Relaxed structures: GaAlAs2

Films of GaAlAs2 with (11-20) faces were cut to different thicknesses. Each has the bulk's composition, and bare surfaces. The in-plane lattice was held at the bulk's, and all atoms relaxed.

GaAlAs2 (P3m1), relaxed in PBE (GPAW):
{"group": "P3m1", "cell": {"a": 4.057, "c": 13.344}, "sites": [["Al", "1a", 0, 0, 0.5004], ["Al", "1b", "1/3", "2/3", 0.7492], ["As", "1a", 0, 0, 0.1875], ["As", "1a", 0, 0, 0.6872], ["As", "1b", "1/3", "2/3", 0.4388], ["As", "1b", "1/3", "2/3", 0.936], ["Ga", "1a", 0, 0, 0.9999], ["Ga", "1b", "1/3", "2/3", 0.251]]}

The (11-20) surface of GaAlAs2 (P3m1), 4.0 Å film, relaxed in PBE (GPAW):
16
Lattice="13.3437 0 0 0 7.0272 0 0 0 15.0246" pbc="T T F"
As 0.977 3.572 6.267
As 7.614 3.593 6.283
As 4.292 5.808 6.283
As 10.969 5.764 6.262
Al 3.216 3.832 7.21
Ga 9.878 3.781 7.212
Al 6.531 5.563 7.218
Ga 13.233 5.566 7.196
Al 3.216 0.318 7.814
Ga 9.878 0.267 7.813
Al 6.531 2.049 7.807
Ga 13.233 2.053 7.828
As 7.614 0.079 8.742
As 4.292 2.294 8.742
As 0.977 0.058 8.758
As 10.969 2.251 8.763

The (11-20) surface of GaAlAs2 (P3m1), 6.1 Å film, relaxed in PBE (GPAW):
24
Lattice="13.3437 0 0 0 7.0272 0 0 0 17.0493" pbc="T T F"
As 0.882 3.355 6.268
As 7.518 3.375 6.289
As 4.199 6 6.287
As 10.873 6.01 6.27
Al 3.18 3.884 6.912
Ga 9.841 3.873 6.89
Al 6.494 5.489 6.923
Ga 13.197 5.495 6.879
As 0.962 0.01 8.525
As 7.588 0.027 8.525
As 4.27 2.323 8.525
As 10.951 2.323 8.525
Ga 0.172 2.449 8.525
Al 6.814 2.464 8.525
Al 3.505 6.913 8.525
Ga 10.156 6.91 8.525
Al 3.18 3.884 10.138
Al 6.494 5.489 10.127
Ga 9.841 3.873 10.159
Ga 13.197 5.495 10.17
As 0.882 3.355 10.781
As 7.518 3.375 10.761
As 4.199 6 10.762
As 10.873 6.01 10.779

The (11-20) surface of GaAlAs2 (P3m1), 8.1 Å film, relaxed in PBE (GPAW):
32
Lattice="13.3437 0 0 0 7.0272 0 0 0 19.0739" pbc="T T F"
As 0.875 3.397 6.266
As 7.506 3.415 6.281
As 4.188 5.963 6.28
As 10.864 5.965 6.266
Al 3.136 3.907 7.026
Ga 9.801 3.883 6.988
Al 6.448 5.468 7.033
Ga 13.159 5.482 6.981
Ga 0.108 2.393 8.422
Al 6.77 2.402 8.421
Al 3.453 6.974 8.42
Ga 10.098 6.969 8.423
As 0.936 0.012 8.542
As 7.565 0.022 8.548
As 4.252 2.327 8.547
As 10.921 2.323 8.544
As 0.936 3.526 10.532
As 7.565 3.535 10.526
As 4.252 5.841 10.527
As 10.921 5.837 10.53
Al 3.453 3.46 10.654
Ga 10.098 3.455 10.651
Ga 0.108 5.906 10.652
Al 6.77 5.916 10.653
Al 3.136 0.394 12.047
Al 6.448 1.955 12.041
Ga 9.801 0.37 12.086
Ga 13.159 1.968 12.093
As 4.188 2.449 12.794
As 10.864 2.451 12.808
As 0.875 6.911 12.808
As 7.506 6.929 12.793

The (11-20) surface of GaAlAs2 (P3m1), 10.1 Å film, relaxed in PBE (GPAW):
40
Lattice="13.3437 0 0 0 7.0272 0 0 0 21.0986" pbc="T T F"
As 0.852 3.387 6.279
As 7.485 3.403 6.299
As 4.167 5.973 6.3
As 10.842 5.977 6.277
Al 3.116 3.909 7.01
Ga 9.783 3.889 6.97
Al 6.43 5.465 7.016
Ga 13.138 5.477 6.963
Ga 0.09 2.397 8.448
Al 3.433 6.972 8.45
Ga 10.084 6.966 8.447
As 0.923 0.023 8.504
As 7.557 0.031 8.509
As 4.242 2.316 8.506
As 10.91 2.315 8.506
Al 6.753 2.402 8.451
As 0.918 3.501 10.549
Al 3.427 3.495 10.549
As 7.545 3.509 10.549
Ga 10.067 3.5 10.549
Ga 0.079 5.866 10.549
As 4.232 5.865 10.549
Al 6.742 5.877 10.549
As 10.903 5.864 10.549
As 0.923 0.023 12.594
As 7.557 0.031 12.59
As 4.242 2.316 12.592
As 10.91 2.315 12.592
Al 6.753 2.402 12.648
Al 3.433 6.972 12.649
Ga 0.09 2.397 12.651
Ga 10.084 6.966 12.652
Al 3.116 3.909 14.089
Ga 9.783 3.889 14.128
Al 6.43 5.465 14.082
Ga 13.138 5.477 14.136
As 0.852 3.387 14.82
As 7.485 3.403 14.799
As 4.167 5.973 14.799
As 10.842 5.977 14.821
